Magnetic moments of YCo3B4O12 (R32)

The starting structure is that of TmAl3B4O12 (R32), with Al replaced by Co, and Tm replaced by Y.

Method
VASP relaxed the atoms and the lattice in PBE+U, with PBE PAW potentials (B, O, Co, Y_sv), a 520 eV cutoff, Gaussian smearing of 0.05 eV, U = 3.32 eV on Co d and 4×4×4 k-points along the computed cell's own vectors. r2SCAN was run once at that geometry, with no U, from the same starting spins. The spins are collinear and spin–orbit coupling is left out, so no moment has an orbital part. An atom's moment is the part within a sphere round it, so the atoms' moments needn't add up to the cell's.

Computing times, on virtual CPUs of a shared Intel Xeon server
Method | k-points | Work | Runs | Total CPU time
PBE+U (VASP) | 4×4×4 | 1 cell of 20 atoms, relaxed | 17 | 6.6 h
r2SCAN (VASP) | 4×4×4 | 1 cell of 20 atoms, fixed geometry | 1 | 13 min
A total includes any relaxation, mostly from another method's geometry, and further runs for band edges, spin states, other properties or references, whose cells and meshes can differ.

The PBE+U formation energy is against the pure elements, each relaxed by the same method but with no U on Co. It includes the fitted corrections of Wang et al. (2021) that the Materials Project uses: −0.687 eV for each O and −1.638 eV for each Co. In a test on known compounds, such values lay typically 0.05 eV per atom from measured enthalpies, and over 0.18 in one case of ten. It doesn't show whether the crystal is stable against other compounds.

Results
Net spin moment of the 20-atom cell: PBE+U gives 0.00 μB, r2SCAN gives 0.01 μB
Formation energy: PBE+U gives −2.367 eV/atom
Volume: PBE+U gives 9.23 Å³ per atom

In PBE+U the state given has no atom with a moment of 0.1 μB or more, and a gap at the computed k-points. Its spins started with sizes of 0.6 μB on Co. The crystal was first relaxed from a start with parallel spins, and one other pattern of signs was then tried at that geometry. That ended with much the same moments as the first. An order that wasn't tried may lie lower. The same was done from high starting moments on Co, which ended 6 meV per atom higher, with up to 3.1 μB on Co. The relaxation kept the symmetry of the atoms and their starting spins. Any distortions of under 0.02 Å were then averaged out.

Structure
The crystal is trigonal (R32). Its 20-atom cell in extended XYZ format, in Å:
20
Lattice="4.6727 2.6978 2.4396 -4.6727 2.6978 2.4396 0 -5.3956 2.4396" pbc="T T T"
B -2.05 -3.551 3.659
B 4.101 0 3.659
B -2.05 3.551 3.659
B 0 0 3.659
O 1.924 -3.332 3.659
O -3.847 0 3.659
O 1.924 3.332 3.659
O 0.694 -1.202 3.659
O -1.388 0 3.659
O 0.694 1.202 3.659
O -0.688 3.647 3.523
O 3.502 -1.227 3.523
O -2.814 -2.42 3.523
O 3.502 1.227 3.796
O -0.688 -3.647 3.796
O -2.814 2.42 3.796
Co -2.612 -0.872 2.44
Co 2.061 -1.826 2.44
Co 0.55 2.698 2.44
Y 0 0 0

Spin moments in μB, in the same order of atoms:
PBE+U: 0.00 0.00 0.00 0.00 0.00 0.00 0.00 0.00 0.00 0.00 0.00 0.00 0.00 0.00 0.00 0.00 0.00 0.00 0.00 0.00
r2SCAN: 0.00 0.00 0.00 0.00 0.00 0.00 0.00 0.00 0.00 0.00 0.00 0.00 0.00 0.00 0.00 0.00 0.00 0.00 0.00 0.00